Relaxed structures: PtBi2

In PtBi2, a fraction x of the Bi atoms was replaced by Sb. Every composition used one cell of 12 atoms with 8 of these sites, and the atoms and the lattice relaxed.

Pt4Bi7Sb (R3), relaxed in r2SCAN:
{"group": "R3", "cell": {"a": 9.468, "c": 11.818}, "sites": [["Bi", "3a", 0, 0, 0.6261], ["Bi", "9b", 0.0069, 0.755, 0.1242], ["Bi", "9b", 0.0861, 0.4131, 0.5417], ["Pt", "3a", 0, 0, 0.9988], ["Pt", "9b", 0.0084, 0.5042, 0.001], ["Sb", "3a", 0, 0, 0.3743]]}

Pt4Bi3Sb5 (R3), relaxed in PBE:
{"group": "R3", "cell": {"a": 9.352, "c": 11.691}, "sites": [["Bi", "9b", 0.0056, 0.7525, 0.1251], ["Pt", "3a", 0, 0, 0.9912], ["Pt", "9b", 0.1574, 0.3346, 0.3356], ["Sb", "3a", 0, 0, 0.3771], ["Sb", "3a", 0, 0, 0.6251], ["Sb", "9b", 0.0866, 0.4163, 0.5415]]}

Pt4BiSb7 (R3), relaxed in PBE:
{"group": "R3", "cell": {"a": 9.367, "c": 11.288}, "sites": [["Bi", "3a", 0, 0, 0.1285], ["Pt", "3a", 0, 0, 0.4988], ["Pt", "9b", 0.007, 0.5035, 0.501], ["Sb", "3a", 0, 0, 0.8713], ["Sb", "9b", 0.0008, 0.2518, 0.3756], ["Sb", "9b", 0.084, 0.6669, 0.2906]]}

PtSb2 (Pa-3), relaxed in r2SCAN:
{"group": "Pa-3", "cell": {"a": 6.504}, "sites": [["Pt", "4a", 0, 0, 0], ["Sb", "8c", 0.1246, 0.6246, 0.8754]]}
